Relaxed structures: Cd5STe4

In Cd5STe4, every Cd atom was replaced by Mg, Ge or Pb. Each began in the structure of Cd5STe4, and the atoms and the lattice relaxed within its symmetry.

Cd5STe4 (R3m), relaxed in rVV10 (VASP):
{"group": "R3m", "cell": {"a": 4.6, "c": 56.297}, "sites": [["Cd", "3a", 0, 0, 0.2075], ["Cd", "3a", 0, 0, 0.4025], ["Cd", "3a", 0, 0, 0.61], ["Cd", "3a", 0, 0, 0.805], ["Cd", "3a", 0, 0, 0.9999], ["S", "3a", 0, 0, 0.6558], ["Te", "3a", 0, 0, 0.051], ["Te", "3a", 0, 0, 0.2583], ["Te", "3a", 0, 0, 0.4533], ["Te", "3a", 0, 0, 0.8559]]}

Cd5STe4 (R3m), relaxed in r2SCAN+rVV10 (our DFT code):
{"group": "R3m", "cell": {"a": 4.515, "c": 55.336}, "sites": [["Cd", "3a", 0, 0, 0.0001], ["Cd", "3a", 0, 0, 0.195], ["Cd", "3a", 0, 0, 0.39], ["Cd", "3a", 0, 0, 0.5975], ["Cd", "3a", 0, 0, 0.7925], ["S", "3a", 0, 0, 0.3442], ["Te", "3a", 0, 0, 0.1442], ["Te", "3a", 0, 0, 0.5467], ["Te", "3a", 0, 0, 0.7417], ["Te", "3a", 0, 0, 0.9491]]}

Cd5STe4 (R3m), relaxed in LDA (CP2K):
{"group": "R3m", "cell": {"a": 4.473, "c": 54.74}, "sites": [["Cd", "3a", 0, 0, 0], ["Cd", "3a", 0, 0, 0.195], ["Cd", "3a", 0, 0, 0.3901], ["Cd", "3a", 0, 0, 0.5974], ["Cd", "3a", 0, 0, 0.7925], ["S", "3a", 0, 0, 0.3442], ["Te", "3a", 0, 0, 0.1442], ["Te", "3a", 0, 0, 0.5466], ["Te", "3a", 0, 0, 0.7417], ["Te", "3a", 0, 0, 0.9489]]}

Mg5STe4 (R3m), relaxed in HSE06 (our DFT code):
{"group": "R3m", "cell": {"a": 4.451, "c": 54.812}, "sites": [["Mg", "3a", 0, 0, 0.0004], ["Mg", "3a", 0, 0, 0.195], ["Mg", "3a", 0, 0, 0.3891], ["Mg", "3a", 0, 0, 0.5978], ["Mg", "3a", 0, 0, 0.7922], ["S", "3a", 0, 0, 0.3446], ["Te", "3a", 0, 0, 0.144], ["Te", "3a", 0, 0, 0.5468], ["Te", "3a", 0, 0, 0.7412], ["Te", "3a", 0, 0, 0.9496]]}

Mg5STe4 (R3m), relaxed in r2SCAN+rVV10 (our DFT code):
{"group": "R3m", "cell": {"a": 4.435, "c": 54.635}, "sites": [["Mg", "3a", 0, 0, 0.0005], ["Mg", "3a", 0, 0, 0.195], ["Mg", "3a", 0, 0, 0.3891], ["Mg", "3a", 0, 0, 0.5978], ["Mg", "3a", 0, 0, 0.7921], ["S", "3a", 0, 0, 0.3445], ["Te", "3a", 0, 0, 0.144], ["Te", "3a", 0, 0, 0.5468], ["Te", "3a", 0, 0, 0.7412], ["Te", "3a", 0, 0, 0.9496]]}

Ge5STe4 (R3m), relaxed in r2SCAN (our DFT code) (doubtful: two programs disagree under PBEsol):
{"group": "R3m", "cell": {"a": 3.871, "c": 80.717}, "sites": [["Ge", "3a", 0, 0, 0.2117], ["Ge", "3a", 0, 0, 0.3956], ["Ge", "3a", 0, 0, 0.6187], ["Ge", "3a", 0, 0, 0.8037], ["Ge", "3a", 0, 0, 0.9846], ["S", "3a", 0, 0, 0.6656], ["Te", "3a", 0, 0, 0.043], ["Te", "3a", 0, 0, 0.2662], ["Te", "3a", 0, 0, 0.4511], ["Te", "3a", 0, 0, 0.8591]]}

Ge5STe4 (R3m), relaxed in PBEsol (VASP) (doubtful: two programs disagree under PBEsol):
{"group": "R3m", "cell": {"a": 3.829, "c": 75.077}, "sites": [["Ge", "3a", 0, 0, 0.0158], ["Ge", "3a", 0, 0, 0.1956], ["Ge", "3a", 0, 0, 0.3805], ["Ge", "3a", 0, 0, 0.6037], ["Ge", "3a", 0, 0, 0.7873], ["S", "3a", 0, 0, 0.3334], ["Te", "3a", 0, 0, 0.1416], ["Te", "3a", 0, 0, 0.55], ["Te", "3a", 0, 0, 0.7348], ["Te", "3a", 0, 0, 0.958]]}

Ge5STe4 (R3m), relaxed in r2SCAN+rVV10 (our DFT code) (doubtful: it relaxed to a cell whose proportions differ from the given one's by over 8%):
{"group": "R3m", "cell": {"a": 3.848, "c": 76.321}, "sites": [["Ge", "3a", 0, 0, 0.0152], ["Ge", "3a", 0, 0, 0.1957], ["Ge", "3a", 0, 0, 0.3816], ["Ge", "3a", 0, 0, 0.6032], ["Ge", "3a", 0, 0, 0.7881], ["S", "3a", 0, 0, 0.3332], ["Te", "3a", 0, 0, 0.1419], ["Te", "3a", 0, 0, 0.5495], ["Te", "3a", 0, 0, 0.7353], ["Te", "3a", 0, 0, 0.9569]]}

Pb5STe4 (R3m), unstable to distortion according to a learned potential, relaxed in HSE06 (our DFT code):
{"group": "R3m", "cell": {"a": 4.362, "c": 79.567}, "sites": [["Pb", "3a", 0, 0, 0.0032], ["Pb", "3a", 0, 0, 0.2082], ["Pb", "3a", 0, 0, 0.4041], ["Pb", "3a", 0, 0, 0.6103], ["Pb", "3a", 0, 0, 0.8061], ["S", "3a", 0, 0, 0.6552], ["Te", "3a", 0, 0, 0.0499], ["Te", "3a", 0, 0, 0.2561], ["Te", "3a", 0, 0, 0.452], ["Te", "3a", 0, 0, 0.854]]}

Pb5STe4 (R3m), unstable to distortion according to a learned potential, relaxed in PBEsol (our DFT code):
{"group": "R3m", "cell": {"a": 4.35, "c": 75.343}, "sites": [["Pb", "3a", 0, 0, 0.1932], ["Pb", "3a", 0, 0, 0.3888], ["Pb", "3a", 0, 0, 0.5953], ["Pb", "3a", 0, 0, 0.7911], ["Pb", "3a", 0, 0, 0.9966], ["S", "3a", 0, 0, 0.3455], ["Te", "3a", 0, 0, 0.1465], ["Te", "3a", 0, 0, 0.5486], ["Te", "3a", 0, 0, 0.7444], ["Te", "3a", 0, 0, 0.9507]]}

Pb5STe4 (R3m), unstable to distortion according to a learned potential, relaxed in r2SCAN (our DFT code):
{"group": "R3m", "cell": {"a": 4.357, "c": 79.1}, "sites": [["Pb", "3a", 0, 0, 0.0033], ["Pb", "3a", 0, 0, 0.2084], ["Pb", "3a", 0, 0, 0.4042], ["Pb", "3a", 0, 0, 0.6106], ["Pb", "3a", 0, 0, 0.8063], ["S", "3a", 0, 0, 0.6549], ["Te", "3a", 0, 0, 0.0497], ["Te", "3a", 0, 0, 0.2561], ["Te", "3a", 0, 0, 0.4518], ["Te", "3a", 0, 0, 0.8539]]}

Pb5STe4 (R3m), unstable to distortion according to a learned potential, relaxed in rVV10 (VASP) (doubtful: it relaxed to a cell whose proportions differ from the given one's by over 8%):
{"group": "R3m", "cell": {"a": 4.484, "c": 74.814}, "sites": [["Pb", "3a", 0, 0, 0.0031], ["Pb", "3a", 0, 0, 0.2092], ["Pb", "3a", 0, 0, 0.4048], ["Pb", "3a", 0, 0, 0.6116], ["Pb", "3a", 0, 0, 0.807], ["S", "3a", 0, 0, 0.6544], ["Te", "3a", 0, 0, 0.0489], ["Te", "3a", 0, 0, 0.2556], ["Te", "3a", 0, 0, 0.4512], ["Te", "3a", 0, 0, 0.8534]]}

Pb5STe4 (R3m), unstable to distortion according to a learned potential, relaxed in r2SCAN+rVV10 (our DFT code):
{"group": "R3m", "cell": {"a": 4.309, "c": 77.764}, "sites": [["Pb", "3a", 0, 0, 0.1933], ["Pb", "3a", 0, 0, 0.3891], ["Pb", "3a", 0, 0, 0.5953], ["Pb", "3a", 0, 0, 0.7912], ["Pb", "3a", 0, 0, 0.9965], ["S", "3a", 0, 0, 0.3455], ["Te", "3a", 0, 0, 0.1464], ["Te", "3a", 0, 0, 0.5485], ["Te", "3a", 0, 0, 0.7443], ["Te", "3a", 0, 0, 0.9505]]}

Pb5STe4 (R3m), unstable to distortion according to a learned potential, relaxed in LDA (CP2K):
{"group": "R3m", "cell": {"a": 4.209, "c": 76.498}, "sites": [["Pb", "3a", 0, 0, 0.0035], ["Pb", "3a", 0, 0, 0.2089], ["Pb", "3a", 0, 0, 0.4046], ["Pb", "3a", 0, 0, 0.6112], ["Pb", "3a", 0, 0, 0.8066], ["S", "3a", 0, 0, 0.6542], ["Te", "3a", 0, 0, 0.0493], ["Te", "3a", 0, 0, 0.2559], ["Te", "3a", 0, 0, 0.4514], ["Te", "3a", 0, 0, 0.8537]]}
